Relaxed structures: MgBeZn2S4

In MgBeZn2S4, every Mg atom was replaced by Ca, Mn, Ni or Cd. Each began in the structure of MgBeZn2S4, and the atoms and the lattice relaxed within its symmetry.

MgBeZn2S4 (I-42m), relaxed in r2SCAN (VASP):
{"group": "I-42m", "cell": {"a": 5.374, "c": 10.434}, "sites": [["Be", "2b", 0, 0, 0.5], ["Mg", "2a", 0, 0, 0], ["S", "8i", 0.226, 0.226, 0.6208], ["Zn", "4d", 0, 0.5, 0.25]]}

CaBeZn2S4 (I-42m), relaxed in PBEsol (GPAW):
{"group": "I-42m", "cell": {"a": 5.717, "c": 9.653}, "sites": [["Be", "2b", 0, 0, 0.5], ["Ca", "2a", 0, 0, 0], ["S", "8i", 0.2083, 0.2083, 0.6296], ["Zn", "4d", 0, 0.5, 0.25]]}

MnBeZn2S4 (I-42m), spin-polarized, relaxed in PBEsol (GPAW):
{"group": "I-42m", "cell": {"a": 5.301, "c": 10.352}, "sites": [["Be", "2b", 0, 0, 0.5], ["Mn", "2a", 0, 0, 0], ["S", "8i", 0.2294, 0.2294, 0.619], ["Zn", "4d", 0, 0.5, 0.25]]}

NiBeZn2S4 (I-42m), spin-polarized, relaxed in PBEsol (GPAW):
{"group": "I-42m", "cell": {"a": 5.196, "c": 10.182}, "sites": [["Be", "2b", 0, 0, 0.5], ["Ni", "2a", 0, 0, 0], ["S", "8i", 0.2398, 0.2398, 0.6136], ["Zn", "4d", 0, 0.5, 0.25]]}

CdBeZn2S4 (I-42m), relaxed in r2SCAN (VASP):
{"group": "I-42m", "cell": {"a": 5.435, "c": 10.486}, "sites": [["Be", "2b", 0, 0, 0.5], ["Cd", "2a", 0, 0, 0], ["S", "8i", 0.2184, 0.2184, 0.6244], ["Zn", "4d", 0, 0.5, 0.25]]}

CdBeZn2S4 (I-42m), relaxed in PBEsol (GPAW):
{"group": "I-42m", "cell": {"a": 5.388, "c": 10.444}, "sites": [["Be", "2b", 0, 0, 0.5], ["Cd", "2a", 0, 0, 0], ["S", "8i", 0.2193, 0.2193, 0.6241], ["Zn", "4d", 0, 0.5, 0.25]]}

MnBeZn2S4 (I-42m), held on the lattice of MgBeZn2S4, spin-polarized, relaxed in r2SCAN (VASP):
{"group": "I-42m", "cell": {"a": 5.374, "c": 10.434}, "sites": [["Be", "2b", 0, 0, 0.5], ["Mn", "2a", 0, 0, 0], ["S", "8i", 0.2275, 0.2275, 0.62], ["Zn", "4d", 0, 0.5, 0.25]]}

MnBeZn2S4 (I-42m), held on the lattice of MgBeZn2S4, spin-polarized, relaxed in PBEsol (GPAW):
{"group": "I-42m", "cell": {"a": 5.359, "c": 10.356}, "sites": [["Be", "2b", 0, 0, 0.5], ["Mn", "2a", 0, 0, 0], ["S", "8i", 0.2295, 0.2295, 0.6191], ["Zn", "4d", 0, 0.5, 0.25]]}
